Relaxed structures: KMgF3

One point defect at a time was put into KMgF3: F vacancy; K vacancy; Mg vacancy. The perfect cell has 40 atoms. Its lattice was held, and the atoms relaxed.

A neutral F vacancy in KMgF3 (Pm-3m), 40-atom cell, spin-polarized, relaxed in r2SCAN:
{"group": "P4/mmm", "cell": {"a": 7.962, "c": 7.962}, "sites": [["F", "1b", 0, 0, 0.5], ["F", "1c", 0.5, 0.5, 0], ["F", "1d", 0.5, 0.5, 0.5], ["F", "2e", 0, 0.5, 0.5], ["F", "2f", 0, 0.5, 0], ["F", "8s", 0, 0.2503, 0.2508], ["F", "8t", 0.2502, 0.5, 0.2502], ["K", "4j", 0.2533, 0.2533, 0], ["K", "4k", 0.2498, 0.2498, 0.5], ["Mg", "2g", 0, 0, 0.2503], ["Mg", "2h", 0.5, 0.5, 0.2508], ["Mg", "4i", 0, 0.5, 0.25]]}

A neutral K vacancy in KMgF3 (Pm-3m), 40-atom cell, spin-polarized, relaxed in r2SCAN:
{"group": "Pm-3m", "cell": {"a": 7.962}, "sites": [["F", "12i", 0, 0.2563, 0.2563], ["F", "12j", 0.2509, 0.2509, 0.5], ["K", "1b", 0.5, 0.5, 0.5], ["K", "3c", 0, 0.5, 0.5], ["K", "3d", 0, 0, 0.5], ["Mg", "8g", 0.2474, 0.2474, 0.2474]]}

A neutral Mg vacancy in KMgF3 (Pm-3m), 40-atom cell, spin-polarized, relaxed in r2SCAN:
{"group": "Pm-3m", "cell": {"a": 7.962}, "sites": [["F", "6e", 0, 0, 0.2598], ["F", "6f", 0.249, 0.5, 0.5], ["F", "12h", 0, 0.2503, 0.5], ["K", "8g", 0.2434, 0.2434, 0.2434], ["Mg", "1b", 0.5, 0.5, 0.5], ["Mg", "3c", 0, 0.5, 0.5], ["Mg", "3d", 0, 0, 0.5]]}

A neutral Mg vacancy in KMgF3 (Pm-3m), 40-atom cell, spin-polarized, relaxed in PBEsol:
{"group": "Pm-3m", "cell": {"a": 7.983}, "sites": [["F", "6e", 0, 0, 0.2609], ["F", "6f", 0.2492, 0.5, 0.5], ["F", "12h", 0, 0.2507, 0.5], ["K", "8g", 0.2412, 0.2412, 0.2412], ["Mg", "1b", 0.5, 0.5, 0.5], ["Mg", "3c", 0, 0.5, 0.5], ["Mg", "3d", 0, 0, 0.5]]}
